Relaxed structures: PtSTe

One point defect at a time was put into PtSTe: S-on-Te antisite; Pt-on-Te antisite; S-on-Pt antisite. The perfect cell has 36 atoms. Its lattice was held, and the atoms relaxed.

PtSTe (C2/m), relaxed in r2SCAN+rVV10:
{"group": "C2/m", "cell": {"a": 12.057, "b": 3.815, "c": 6.567, "beta": 120.84}, "sites": [["Pt", "4i", 0.2497, 0, 0.2639], ["S", "4i", 0.1328, 0.5, 0.3049], ["Te", "4i", 0.1167, 0, 0.7925]]}

A neutral S-on-Te antisite in PtSTe (C2/m), 36-atom cell, relaxed in r2SCAN+rVV10:
36
Lattice="-2.7142 5.723 -5.6135 -2.7142 -5.723 -5.6135 -12.0564 0 0.1118" pbc="T T T"
Te -7.493 0.022 -10.008
Pt -15.385 0.015 -9.648
S -10.853 -0.022 -9.504
S -9.333 -1.908 -7.369
S -9.35 1.917 -7.279
S -15.442 -3.858 -7.217
S -15.442 0.042 -7.217
S -15.299 3.815 -7.207
Pt -10.878 -3.814 -7.058
Pt -4.887 -1.908 -7.067
Pt -10.878 -0.001 -7.058
Pt -4.847 1.962 -7.036
Pt -10.905 3.815 -7.031
Te -6.655 -3.862 -6.734
Te -12.674 -1.908 -6.698
Te -6.655 0.047 -6.734
Te -12.687 1.892 -6.699
S -6.361 3.815 -6.611
Te -10.838 -3.825 -4.392
Te -4.824 -1.908 -4.397
Te -10.838 0.01 -4.392
Te -4.779 1.886 -4.395
Te -10.882 3.815 -4.37
Pt -6.549 3.815 -4.155
Pt -6.616 -3.821 -4.089
Pt -6.616 0.006 -4.089
Pt -12.617 -1.908 -4.031
Pt -12.671 1.892 -4.035
S -2.134 -3.772 -3.875
S -8.167 -1.908 -3.854
S -2.134 -0.043 -3.875
S -8.139 1.929 -3.89
S -2.159 3.815 -3.888
S -6.636 -0.009 -1.666
Pt -2.133 -0.055 -1.422
Te -9.973 0.015 -1.085

A neutral S-on-Te antisite in PtSTe (C2/m), 36-atom cell, relaxed in rVV10:
36
Lattice="-2.7112 5.8402 -5.7164 -2.7112 -5.8402 -5.7164 -12.1455 0 0.1634" pbc="T T T"
Te -7.491 0.016 -10.185
Pt -15.459 0.016 -9.781
S -10.921 -0.017 -9.653
S -9.359 -1.947 -7.495
S -9.364 1.947 -7.391
S -15.502 -3.945 -7.302
S -15.502 0.052 -7.302
S -15.369 3.893 -7.302
Pt -10.928 -3.893 -7.159
Pt -4.881 -1.947 -7.178
Pt -10.928 -0.001 -7.159
Pt -4.856 2.004 -7.161
Pt -10.939 3.893 -7.12
Te -6.695 -3.936 -6.839
Te -12.763 -1.947 -6.788
Te -6.695 0.042 -6.839
Te -12.768 1.938 -6.78
S -6.404 3.893 -6.732
Te -4.812 -1.947 -4.454
Te -4.78 1.931 -4.468
Te -10.882 -3.898 -4.439
Te -10.882 0.004 -4.439
Te -10.917 3.893 -4.408
Pt -6.593 3.893 -4.226
Pt -6.648 -3.9 -4.142
Pt -12.707 -1.947 -4.069
Pt -6.648 0.007 -4.142
Pt -12.748 1.931 -4.064
S -2.16 -3.852 -3.944
S -8.222 -1.947 -3.885
S -2.16 -0.041 -3.944
S -8.21 1.964 -3.936
S -2.17 3.893 -3.943
S -6.653 -0.001 -1.674
Pt -2.145 -0.057 -1.444
Te -10.057 0.009 -1.064

A neutral Pt-on-Te antisite in PtSTe (C2/m), 36-atom cell, relaxed in r2SCAN+rVV10:
36
Lattice="-2.7142 5.723 -5.6135 -2.7142 -5.723 -5.6135 -12.0564 0 0.1118" pbc="T T T"
Te -7.572 -0.046 -10.097
Pt -15.358 0.006 -9.627
S -10.873 0.01 -9.475
S -9.328 -1.908 -7.355
S -9.22 1.998 -7.261
S -15.392 -3.85 -7.187
S -15.392 0.034 -7.187
S -15.432 3.815 -7.228
Pt -4.898 1.963 -7.1
Pt -10.841 -3.806 -7.031
Pt -4.81 -1.908 -7.018
Pt -10.841 -0.009 -7.031
Pt -10.844 3.815 -7.009
Pt -6.784 3.815 -6.912
Te -6.635 -3.828 -6.726
Te -12.645 -1.908 -6.694
Te -6.635 0.013 -6.726
Te -12.638 1.9 -6.68
Te -4.857 1.954 -4.483
Te -10.834 -3.812 -4.366
Te -10.834 -0.003 -4.366
Te -10.845 3.815 -4.347
Te -4.771 -1.908 -4.219
Pt -6.651 3.815 -4.197
Pt -6.588 -3.814 -4.077
Pt -6.588 -0.002 -4.077
Pt -12.652 -1.908 -4.044
Pt -12.644 1.902 -4.013
S -2.158 -3.795 -3.909
S -2.158 -0.021 -3.909
S -8.159 1.898 -3.861
S -8.122 -1.908 -3.827
S -2.114 3.815 -3.836
S -6.506 -0.091 -1.647
Pt -2.184 -0.055 -1.487
Te -9.923 0.008 -1.066

A neutral Pt-on-Te antisite in PtSTe (C2/m), 36-atom cell, relaxed in rVV10:
36
Lattice="-2.7112 5.8402 -5.7164 -2.7112 -5.8402 -5.7164 -12.1455 0 0.1634" pbc="T T T"
Te -7.572 -0.05 -10.271
Pt -15.433 0.003 -9.765
S -10.93 0.016 -9.6
S -9.357 -1.947 -7.456
S -9.195 2.079 -7.376
S -15.447 -3.914 -7.281
S -15.447 0.021 -7.281
S -15.513 3.893 -7.315
Pt -4.818 -1.947 -7.15
Pt -4.912 2.007 -7.222
Pt -10.894 -3.875 -7.122
Pt -10.894 -0.018 -7.122
Pt -10.881 3.893 -7.106
Pt -6.868 3.893 -7.028
Te -6.675 -3.905 -6.838
Te -12.757 -1.947 -6.771
Te -6.675 0.011 -6.838
Te -12.715 1.941 -6.767
Te -4.861 1.997 -4.554
Te -10.879 -3.889 -4.409
Te -10.879 -0.004 -4.409
Te -10.883 3.893 -4.392
Te -4.767 -1.947 -4.316
Pt -6.694 3.893 -4.241
Pt -6.618 -3.888 -4.136
Pt -12.741 -1.947 -4.073
Pt -6.618 -0.006 -4.136
S -2.177 -3.879 -3.971
S -2.177 -0.015 -3.971
Pt -12.722 1.943 -4.048
S -8.181 -1.947 -3.866
S -8.219 1.931 -3.883
S -2.135 3.893 -3.919
S -6.484 -0.133 -1.659
Pt -2.201 -0.06 -1.505
Te -10.003 0.006 -1.051

A neutral S-on-Pt antisite in PtSTe (C2/m), 36-atom cell, relaxed in r2SCAN+rVV10:
36
Lattice="-2.7142 5.723 -5.6135 -2.7142 -5.723 -5.6135 -12.0564 0 0.1118" pbc="T T T"
Te -7.482 0 -10.017
Pt -15.409 0 -9.676
S -10.823 0 -9.452
S -9.32 -1.912 -7.257
S -15.379 0 -7.251
S -9.32 1.912 -7.257
S -15.351 -3.8 -7.199
S -15.351 3.8 -7.199
Pt -4.861 -1.907 -7.078
Pt -4.861 1.907 -7.078
Pt -10.879 -3.812 -7.044
Pt -10.855 0 -7.014
Pt -10.879 3.812 -7.044
Te -6.69 0 -6.848
Te -6.641 -3.834 -6.735
Te -12.66 -1.901 -6.686
Te -12.66 1.901 -6.686
Te -6.641 3.834 -6.735
Te -10.843 -3.851 -4.375
Te -4.773 -1.906 -4.41
Te -10.799 0 -4.361
Te -4.773 1.906 -4.41
Te -10.843 3.851 -4.375
S -6.595 0 -4.159
Pt -6.6 -3.823 -4.074
Pt -6.6 3.823 -4.074
Pt -12.608 -1.906 -4.026
Pt -12.608 1.906 -4.026
S -2.16 -3.769 -3.894
S -2.073 0 -3.893
S -2.16 3.769 -3.894
S -8.269 -2.073 -3.849
S -8.269 2.073 -3.849
S -6.607 0 -1.596
Pt -2.112 0 -1.463
Te -9.974 0 -1.094

A neutral S-on-Pt antisite in PtSTe (C2/m), 36-atom cell, relaxed in rVV10:
36
Lattice="-2.7112 5.8402 -5.7164 -2.7112 -5.8402 -5.7164 -12.1455 0 0.1634" pbc="T T T"
Te -7.487 0 -10.192
Pt -15.479 0 -9.809
S -10.897 0 -9.595
S -9.343 -1.946 -7.373
S -9.343 1.946 -7.373
S -15.415 -3.886 -7.292
S -15.436 0 -7.342
S -15.415 3.886 -7.292
Pt -4.857 -1.954 -7.203
Pt -4.857 1.954 -7.203
Pt -10.927 -3.886 -7.135
Pt -10.909 0 -7.112
Pt -10.927 3.886 -7.135
Te -6.71 0 -6.954
Te -6.69 -3.913 -6.85
Te -12.752 -1.939 -6.771
Te -12.752 1.939 -6.771
Te -6.69 3.913 -6.85
Te -4.759 -1.972 -4.486
Te -4.759 1.972 -4.486
Te -10.883 -3.919 -4.415
Te -10.843 0 -4.407
Te -10.883 3.919 -4.415
S -6.592 0 -4.227
Pt -6.643 -3.906 -4.136
Pt -12.693 -1.939 -4.061
Pt -12.693 1.939 -4.061
Pt -6.643 3.906 -4.136
S -2.18 -3.844 -3.962
S -2.103 0 -3.96
S -2.18 3.844 -3.962
S -8.334 -2.117 -3.879
S -8.334 2.117 -3.879
S -6.633 0 -1.575
Pt -2.125 0 -1.486
Te -10.056 0 -1.069
